Relaxed structures: NbPd6Cu

The Cu and Nb atoms of NbPd6Cu were arranged in different patterns on the sites that they share. All patterns used one cell of 24 atoms with 6 of these sites, and the atoms and the lattice relaxed.

NbPd6Cu (Cmmm), P4/mmm order, relaxed in r2SCAN (our DFT code):
{"group": "Cmmm", "cell": {"a": 5.526, "b": 5.537, "c": 7.71}, "sites": [["Cu", "2d", 0, 0, 0.5], ["Nb", "2a", 0, 0, 0], ["Pd", "2b", 0, 0.5, 0], ["Pd", "2c", 0, 0.5, 0.5], ["Pd", "8m", 0.25, 0.25, 0.2491]]}

NbPd6Cu (Cmmm), P4/mmm order, relaxed in PBEsol (VASP):
{"group": "Cmmm", "cell": {"a": 5.482, "b": 5.491, "c": 7.662}, "sites": [["Cu", "2d", 0, 0, 0.5], ["Nb", "2a", 0, 0, 0], ["Pd", "2b", 0, 0.5, 0], ["Pd", "2c", 0, 0.5, 0.5], ["Pd", "8m", 0.25, 0.25, 0.2499]]}

NbPd6Cu (Cmmm), Cmmm order, relaxed in PBEsol (VASP):
{"group": "Cmmm", "cell": {"a": 5.476, "b": 16.406, "c": 7.714}, "sites": [["Cu", "2a", 0, 0, 0], ["Cu", "4j", 0, 0.3359, 0.5], ["Nb", "2d", 0, 0, 0.5], ["Nb", "4i", 0, 0.3291, 0], ["Pd", "2b", 0, 0.5, 0], ["Pd", "2c", 0, 0.5, 0.5], ["Pd", "4i", 0, 0.1664, 0], ["Pd", "4j", 0, 0.1647, 0.5], ["Pd", "8m", 0.25, 0.25, 0.2509], ["Pd", "16r", 0.2498, 0.083, 0.249]]}

NbPd6Cu (Amm2), relaxed in PBEsol (VASP):
{"group": "Amm2", "cell": {"a": 7.695, "b": 5.479, "c": 16.427}, "sites": [["Cu", "2a", 0, 0, 0.9973], ["Cu", "2b", 0.5, 0, 0.3357], ["Cu", "2b", 0.5, 0, 0.9996], ["Nb", "2a", 0, 0, 0.3373], ["Nb", "2a", 0, 0, 0.6678], ["Nb", "2b", 0.5, 0, 0.6621], ["Pd", "2a", 0, 0, 0.1694], ["Pd", "2a", 0, 0, 0.5005], ["Pd", "2a", 0, 0, 0.8317], ["Pd", "2b", 0.5, 0, 0.1658], ["Pd", "2b", 0.5, 0, 0.5], ["Pd", "2b", 0.5, 0, 0.8334], ["Pd", "8f", 0.2484, 0.2494, 0.4163], ["Pd", "8f", 0.2486, 0.2499, 0.0836], ["Pd", "8f", 0.2524, 0.2499, 0.2499]]}
